Crystal record: TiTaNbAl (F-43m)

This crystal was built from TiTaMoAl (F-43m) by replacing Mo by Nb.

r2SCAN: meta-GGA DFT (VASP), gave the structure
PBEsol: plane-wave DFT (VASP), relaxed for itself

Computing times, on virtual CPUs of a shared AMD EPYC server
Method | k-points | One run
r2SCAN (VASP) | 10×10×10 | not given
PBEsol (VASP) | 10×10×10 | not given
SCAN (GPAW) | 10×10×10 | 5.3 min on 2 CPUs
HSE03 (VASP) | 8×8×8 | not given
RPA@r2SCAN (VASP) | n/a | not given
One run is the wall time to compute the 4-atom cell from scratch, at fixed geometry with those k-points, plus any analysis of its bands, orbitals and charges, which differs between methods. HSE03 (VASP) takes its exact exchange from every second k-point along each axis. The RPA's time for a cell covers about twenty starts of its program, on the primitive cell and several k-meshes, which count as one run.

The thermal expansion is from quasi-harmonic theory to first order, for the perfect crystal. Against 74 measured crystals, r2SCAN's mean coefficient was typically 10% off, and one time in ten 30% or more. PBEsol's was no worse, at 9% and 21%. The phonons were computed in supercells, with k-meshes of their own and a smearing of 0.3 eV. The learned potential's expansion is only a rough guide: typically 10% off PBEsol's, and at times a third or more. A metal's electrons add a small part, which the learned potential leaves out. The heat capacity is that of harmonic phonons and any free electrons at the static lattice, with the work of expansion. Against 65 measured crystals, the heat capacity in r2SCAN or PBEsol was typically 1.5% off, and one time in ten 5% or more.

Formation energy (eV/atom): r2SCAN gives −0.191, PBEsol gives −0.146
Volume per atom (Å³): r2SCAN gives 17.07, PBEsol gives 16.71
Mean linear thermal expansion coefficient at 300 K (10⁻⁶/K): r2SCAN gives 6.73, PBEsol gives 7.00
Heat capacity at constant pressure at 300 K (J/(K·mol of atoms)): r2SCAN gives 23.8, PBEsol gives 23.9

It has no band gap in r2SCAN, and the states at the Fermi level are mainly Ta d, Ti d and Nb d. It has none in HSE03 either.

At 0 K, r2SCAN finds no imaginary vibration at the zone centre. The RPA's numerical error is about 5 meV per atom in a crystal with a clear gap and 15 in one without, or at times three times that, so it doesn't resolve smaller differences. In RPA@r2SCAN (VASP), at the r2SCAN geometry, this crystal's formation energy from the elements is −0.151 eV/atom.

data_TiTaNbAl
_symmetry_space_group_name_H-M 'F-43m'
_symmetry_Int_Tables_number 216
_cell_length_a 6.489
_cell_length_b 6.489
_cell_length_c 6.489
_cell_angle_alpha 90
_cell_angle_beta 90
_cell_angle_gamma 90
loop_
_atom_site_label
_atom_site_fract_x
_atom_site_fract_y
_atom_site_fract_z
Al1 0.25 0.25 0.75
Ti1 0 0 0
Nb1 0.25 0.25 0.25
Ta1 0 0 0.5